Relaxed structures: LiTaO3

Films of LiTaO3 with (100) faces were cut to different thicknesses. Each has the bulk's composition, and bare surfaces. The in-plane lattice was held at the bulk's, and all atoms relaxed.

The (100) surface of LiTaO3 (Cmcm), 6.6 Å film, relaxed in PBEsol (Quantum ESPRESSO):
20
Lattice="5.6287 0 0 0 7.5121 0 0 0 18.8072" pbc="T T F"
O 0 3.756 6.36
O 2.814 3.756 6.36
Ta 4.222 3.123 7.536
Ta 1.407 4.389 7.536
O 4.222 1.292 7.578
O 1.407 6.22 7.578
Li 0 0 8.089
Li 2.814 0 8.089
O 0 3.756 8.831
O 2.814 3.756 8.831
O 0 0 9.976
O 2.814 0 9.976
Li 0 3.756 10.718
Li 2.814 3.756 10.718
O 1.407 2.464 11.229
O 4.222 5.048 11.229
Ta 1.407 0.633 11.271
Ta 4.222 6.879 11.271
O 0 0 12.447
O 2.814 0 12.447

The (100) surface of LiTaO3 (Cmcm), 9.9 Å film, relaxed in PBEsol (Quantum ESPRESSO):
30
Lattice="5.6287 0 0 0 7.5121 0 0 0 22.102" pbc="T T F"
O 0 3.756 6.462
O 2.814 3.756 6.462
O 4.222 1.297 7.58
Ta 4.222 3.134 7.647
Ta 1.407 4.378 7.647
O 1.407 6.215 7.58
Li 0 0 7.898
Li 2.814 0 7.898
O 0 3.756 8.941
O 2.814 3.756 8.941
O 0 0 9.802
O 2.814 0 9.802
Ta 1.407 0.6 11.051
O 1.407 2.386 11.051
Li 0 3.756 11.051
Li 2.814 3.756 11.051
O 4.222 5.126 11.051
Ta 4.222 6.912 11.051
O 0 0 12.3
O 2.814 0 12.3
O 0 3.756 13.161
O 2.814 3.756 13.161
Li 0 0 14.204
Li 2.814 0 14.204
O 4.222 1.297 14.522
Ta 4.222 3.134 14.455
Ta 1.407 4.378 14.455
O 1.407 6.215 14.522
O 0 3.756 15.64
O 2.814 3.756 15.64

The (100) surface of LiTaO3 (Cmcm), 13.2 Å film, relaxed in PBEsol (Quantum ESPRESSO):
40
Lattice="5.6287 0 0 0 7.5121 0 0 0 25.3968" pbc="T T F"
O 0 3.756 6.404
O 2.814 3.756 6.404
O 4.222 1.295 7.559
Ta 4.222 3.13 7.586
Ta 1.407 4.382 7.586
O 1.407 6.217 7.559
Li 0 0 7.946
Li 2.814 0 7.946
O 0 3.756 8.88
O 2.814 3.756 8.88
O 0 0 9.844
O 2.814 0 9.844
Li 0 3.756 10.874
Li 2.814 3.756 10.874
O 1.407 2.389 11.038
O 4.222 5.123 11.038
Ta 1.407 0.596 11.108
Ta 4.222 6.916 11.108
O 0 0 12.349
O 2.814 0 12.349
O 0 3.756 13.048
O 2.814 3.756 13.048
Ta 4.222 3.16 14.289
Ta 1.407 4.352 14.289
O 4.222 1.367 14.358
O 1.407 6.145 14.358
Li 0 0 14.523
Li 2.814 0 14.523
O 0 3.756 15.553
O 2.814 3.756 15.553
O 0 0 16.517
O 2.814 0 16.517
Li 0 3.756 17.451
Li 2.814 3.756 17.451
Ta 1.407 0.626 17.811
O 1.407 2.461 17.837
O 4.222 5.051 17.837
Ta 4.222 6.887 17.811
O 0 0 18.993
O 2.814 0 18.993
